Relaxed structures: LaCuOS

In LaCuOS, one S atom in 8 was replaced by Cl, As or Se. All runs used one cell of 32 atoms, in which the atoms and the lattice relaxed.

LaCuOS (P4/nmm), relaxed in PBEsol (GPAW):
{"group": "P4/nmm", "origin": 2, "cell": {"a": 3.941, "c": 8.389}, "sites": [["Cu", "2b", 0.25, 0.75, 0.5], ["La", "2c", 0.25, 0.25, 0.1509], ["O", "2a", 0.25, 0.75, 0], ["S", "2c", 0.25, 0.25, 0.6605]]}

Cl substituting for S in LaCuOS (P4/nmm), 1 in 8, relaxed in r2SCAN (VASP):
{"group": "I4mm", "cell": {"a": 8.057, "c": 17.318}, "sites": [["Cl", "2a", 0, 0, 0.3434], ["Cu", "8d", 0, 0.2269, 0.7408], ["Cu", "8d", 0, 0.3392, 0.237], ["La", "2a", 0, 0, 0.0769], ["La", "2a", 0, 0, 0.571], ["La", "4b", 0, 0.5, 0.0687], ["La", "8c", 0.2482, 0.2482, 0.928], ["O", "8d", 0, 0.2459, 0.002], ["O", "8d", 0, 0.2484, 0.5009], ["S", "2a", 0, 0, 0.8317], ["S", "4b", 0, 0.5, 0.3473], ["S", "8c", 0.2424, 0.2424, 0.1775]]}

Cl substituting for S in LaCuOS (P4/nmm), 1 in 8, relaxed in PBEsol (GPAW):
{"group": "I4mm", "cell": {"a": 7.988, "c": 16.985}, "sites": [["Cl", "2a", 0, 0, 0.3398], ["Cu", "8d", 0, 0.2286, 0.744], ["Cu", "8d", 0, 0.3337, 0.2374], ["La", "2a", 0, 0, 0.078], ["La", "2a", 0, 0, 0.5726], ["La", "4b", 0, 0.5, 0.0693], ["La", "8c", 0.2483, 0.2483, 0.9263], ["O", "8d", 0, 0.2459, 0.0015], ["O", "8d", 0, 0.2481, 0.5002], ["S", "2a", 0, 0, 0.8337], ["S", "4b", 0, 0.5, 0.3473], ["S", "8c", 0.2431, 0.2431, 0.1762]]}

As substituting for S in LaCuOS (P4/nmm), 1 in 8, relaxed in r2SCAN (VASP):
{"group": "I4mm", "cell": {"a": 7.969, "c": 17.189}, "sites": [["As", "2a", 0, 0, 0.3318], ["Cu", "8d", 0, 0.2468, 0.2506], ["Cu", "8d", 0, 0.2489, 0.749], ["La", "2a", 0, 0, 0.0747], ["La", "2a", 0, 0, 0.5724], ["La", "4b", 0, 0.5, 0.0742], ["La", "8c", 0.2495, 0.2495, 0.927], ["O", "8d", 0, 0.2496, 0.001], ["O", "8d", 0, 0.2519, 0.5003], ["S", "2a", 0, 0, 0.8294], ["S", "4b", 0, 0.5, 0.326], ["S", "8c", 0.2475, 0.2475, 0.6699]]}

As substituting for S in LaCuOS (P4/nmm), 1 in 8, relaxed in PBEsol (GPAW):
{"group": "I4mm", "cell": {"a": 7.897, "c": 16.902}, "sites": [["As", "2a", 0, 0, 0.3328], ["Cu", "8d", 0, 0.2489, 0.2499], ["Cu", "8d", 0, 0.2492, 0.7492], ["La", "2a", 0, 0, 0.0763], ["La", "2a", 0, 0, 0.5735], ["La", "4b", 0, 0.5, 0.0754], ["La", "8c", 0.2493, 0.2493, 0.9258], ["O", "8d", 0, 0.2495, 0.0013], ["O", "8d", 0, 0.2519, 0.5002], ["S", "2a", 0, 0, 0.8303], ["S", "4b", 0, 0.5, 0.3275], ["S", "8c", 0.2475, 0.2475, 0.6691]]}

Se substituting for S in LaCuOS (P4/nmm), 1 in 8, relaxed in r2SCAN (VASP):
{"group": "I4mm", "cell": {"a": 7.979, "c": 17.12}, "sites": [["Cu", "8d", 0, 0.2494, 0.7502], ["Cu", "8d", 0, 0.2645, 0.2466], ["La", "2a", 0, 0, 0.0755], ["La", "2a", 0, 0, 0.5738], ["La", "4b", 0, 0.5, 0.0739], ["La", "8c", 0.2491, 0.2491, 0.9269], ["O", "8d", 0, 0.2493, 0.0011], ["O", "8d", 0, 0.2506, 0.5002], ["S", "2a", 0, 0, 0.8297], ["S", "4b", 0, 0.5, 0.3311], ["S", "8c", 0.2487, 0.2487, 0.6705], ["Se", "2a", 0, 0, 0.3288]]}

Se substituting for S in LaCuOS (P4/nmm), 1 in 8, relaxed in PBEsol (GPAW):
{"group": "I4mm", "cell": {"a": 7.907, "c": 16.83}, "sites": [["Cu", "8d", 0, 0.2494, 0.7503], ["Cu", "8d", 0, 0.2624, 0.2468], ["La", "2a", 0, 0, 0.0768], ["La", "2a", 0, 0, 0.5748], ["La", "4b", 0, 0.5, 0.0752], ["La", "8c", 0.2488, 0.2488, 0.9257], ["O", "8d", 0, 0.2492, 0.0012], ["O", "8d", 0, 0.2506, 0.5001], ["S", "2a", 0, 0, 0.8306], ["S", "4b", 0, 0.5, 0.3318], ["S", "8c", 0.2486, 0.2486, 0.6695], ["Se", "2a", 0, 0, 0.3302]]}
